Relaxed structures: WRuIr2O8

One point defect at a time was put into WRuIr2O8: O vacancy (site 2 of 4); H interstitial. The perfect cell has 24 atoms. Its lattice was held, and the atoms relaxed.

WRuIr2O8 (Cmm2), relaxed in PBEsol (VASP):
{"group": "Cmm2", "cell": {"a": 6.417, "b": 6.519, "c": 6.183}, "sites": [["Ir", "2a", 0, 0, 0.997], ["Ir", "2b", 0, 0.5, 0.2488], ["O", "4d", 0.1941, 0.5, 0.9978], ["O", "4d", 0.1967, 0.5, 0.5014], ["O", "4e", 0, 0.1906, 0.2597], ["O", "4e", 0, 0.2009, 0.7369], ["Ru", "2b", 0, 0.5, 0.7544], ["W", "2a", 0, 0, 0.5083]]}

A neutral O vacancy (site 2 of 4) in WRuIr2O8 (Cmm2), 24-atom cell, relaxed in r2SCAN (VASP):
23
Lattice="0 6.4502 0 6.557 0 0 -3.2785 -3.2251 -6.2062" pbc="T T T"
Ir 3.278 -3.211 -6.197
O 3.278 -1.241 -6.194
Ir 0 -0.225 -6.177
O 3.278 1.257 -6.199
O 0 2.013 -6.182
Ru 0 3.258 -4.782
Ru 3.278 0.012 -4.668
O -1.316 -0.03 -4.558
O 1.316 -0.03 -4.558
O -1.971 3.259 -4.564
O 1.971 3.259 -4.564
W 0 0.011 -3.171
O 3.278 -1.27 -3.097
O 3.278 1.291 -3.098
O 0 1.955 -3.148
W 3.278 3.251 -3.133
O 0 4.513 -3.133
O 1.25 0.032 -1.617
O 5.307 0.032 -1.617
Ir 0 3.227 -1.563
O 2.031 3.179 -1.617
O 4.526 3.179 -1.617
Ir 3.278 0.055 -1.448

A neutral O vacancy (site 2 of 4) in WRuIr2O8 (Cmm2), 24-atom cell, relaxed in PBEsol (VASP):
23
Lattice="0 6.4166 0 6.5194 0 0 -3.2597 -3.2083 -6.1828" pbc="T T T"
Ir 3.26 -3.198 -6.166
O 3.26 -1.234 -6.172
O 3.26 1.244 -6.177
O 0 1.997 -6.156
Ir 0 -0.204 -6.113
Ru 0 3.265 -4.771
Ru 3.26 0.009 -4.651
O -1.338 -0.023 -4.551
O 1.338 -0.023 -4.551
O -1.939 3.249 -4.563
O 1.939 3.249 -4.563
W 0 0.012 -3.179
O 3.26 -1.252 -3.097
O 3.26 1.267 -3.086
O 0 1.96 -3.147
W 3.26 3.228 -3.137
O 0 4.48 -3.124
O 1.241 0.026 -1.6
O 5.278 0.026 -1.6
Ir 0 3.207 -1.559
O 2.032 3.153 -1.581
O 4.487 3.153 -1.581
Ir 3.26 0.034 -1.447

A neutral H interstitial in WRuIr2O8 (Cmm2), 24-atom cell, relaxed in r2SCAN (VASP):
25
Lattice="0 6.4502 0 6.557 0 0 -3.2785 -3.2251 -6.2062" pbc="T T T"
O -0.263 -1.98 -6.16
H -1.247 -1.918 -6.173
O -3.15 -1.322 -6.138
Ir 0.071 0.043 -6.124
O 3.295 1.181 -6.133
O 0.133 1.98 -6.121
Ir -3.231 3.143 -6.133
Ru 3.341 -0.061 -4.619
Ru 0.054 3.147 -4.588
O 1.377 -0.107 -4.494
O -1.254 0.013 -4.49
O -1.921 3.096 -4.486
O 2.036 3.216 -4.492
O 3.426 -1.354 -3.058
W 0.059 -0.054 -3.107
O 3.28 1.219 -3.052
W 3.334 3.157 -3.083
O 0.138 1.871 -3.029
O 0.007 4.444 -3.05
O 1.298 -0.125 -1.569
O 5.373 -0.018 -1.567
O 4.587 3.125 -1.555
O 2.092 3.242 -1.558
Ir 3.334 -0.081 -1.514
Ir 0.06 3.171 -1.484

A neutral H interstitial in WRuIr2O8 (Cmm2), 24-atom cell, relaxed in PBEsol (VASP):
25
Lattice="0 6.4166 0 6.5194 0 0 -3.2597 -3.2083 -6.1828" pbc="T T T"
O -0.266 -1.974 -6.13
H -1.272 -1.919 -6.142
O -3.132 -1.31 -6.112
Ir 0.069 0.04 -6.093
O 3.279 1.174 -6.108
O 0.129 1.969 -6.098
Ir -3.207 3.128 -6.104
Ru 3.323 -0.06 -4.6
Ru 0.056 3.133 -4.572
O 1.382 -0.105 -4.497
O -1.258 0.013 -4.492
O -1.897 3.077 -4.484
O 2.016 3.195 -4.494
O 3.407 -1.332 -3.051
W 0.06 -0.052 -3.097
W 3.317 3.143 -3.07
O 3.268 1.196 -3.043
O 0.136 1.879 -3.022
O 0.011 4.408 -3.04
O 1.297 -0.121 -1.555
Ir 3.317 -0.079 -1.506
O 5.343 -0.019 -1.549
O 4.563 3.113 -1.532
Ir 0.06 3.156 -1.477
O 2.078 3.223 -1.539
